Relaxed structures: Pt3PdSe8

The Pd and Pt atoms of Pt3PdSe8 were arranged in different patterns on the sites that they share. All patterns used one cell of 24 atoms with 8 of these sites, and the atoms and the lattice relaxed.

Pt3PdSe8 (C2/m), relaxed in r2SCAN+D3(BJ) (VASP):
{"group": "C2/m", "cell": {"a": 12.778, "b": 7.379, "c": 6.088, "beta": 110.48}, "sites": [["Pd", "2b", 0, 0.5, 0], ["Pt", "2a", 0, 0, 0], ["Pt", "4e", 0.25, 0.25, 0], ["Se", "4i", 0.1281, 0, 0.7681], ["Se", "4i", 0.1284, 0.5, 0.768], ["Se", "8j", 0.1222, 0.2495, 0.232]]}

Pt3PdSe8 (C2/m), relaxed in rev-vdW-DF2 (VASP):
{"group": "C2/m", "cell": {"a": 12.888, "b": 7.441, "c": 6.035, "beta": 110.85}, "sites": [["Pd", "2b", 0, 0.5, 0], ["Pt", "2a", 0, 0, 0], ["Pt", "4e", 0.25, 0.25, 0], ["Se", "4i", 0.1275, 0, 0.7641], ["Se", "4i", 0.1278, 0.5, 0.7641], ["Se", "8j", 0.123, 0.2496, 0.2361]]}

Pt3PdSe8 (P2/m), relaxed in r2SCAN+D3(BJ) (VASP):
{"group": "P2/m", "cell": {"a": 6.389, "b": 3.689, "c": 11.606, "beta": 100.6}, "sites": [["Pd", "1g", 0.5, 0, 0.5], ["Pt", "1a", 0, 0, 0], ["Pt", "1e", 0.5, 0.5, 0], ["Pt", "1f", 0, 0.5, 0.5], ["Se", "2m", 0.1271, 0, 0.3841], ["Se", "2m", 0.3722, 0, 0.116], ["Se", "2n", 0.128, 0.5, 0.884], ["Se", "2n", 0.3714, 0.5, 0.6159]]}

Pt3PdSe8 (P2/m), relaxed in rev-vdW-DF2 (VASP):
{"group": "P2/m", "cell": {"a": 6.444, "b": 3.72, "c": 11.486, "beta": 100.83}, "sites": [["Pd", "1g", 0.5, 0, 0.5], ["Pt", "1a", 0, 0, 0], ["Pt", "1e", 0.5, 0.5, 0], ["Pt", "1f", 0, 0.5, 0.5], ["Se", "2m", 0.1262, 0, 0.3821], ["Se", "2m", 0.3732, 0, 0.118], ["Se", "2n", 0.1274, 0.5, 0.8818], ["Se", "2n", 0.3721, 0.5, 0.6178]]}
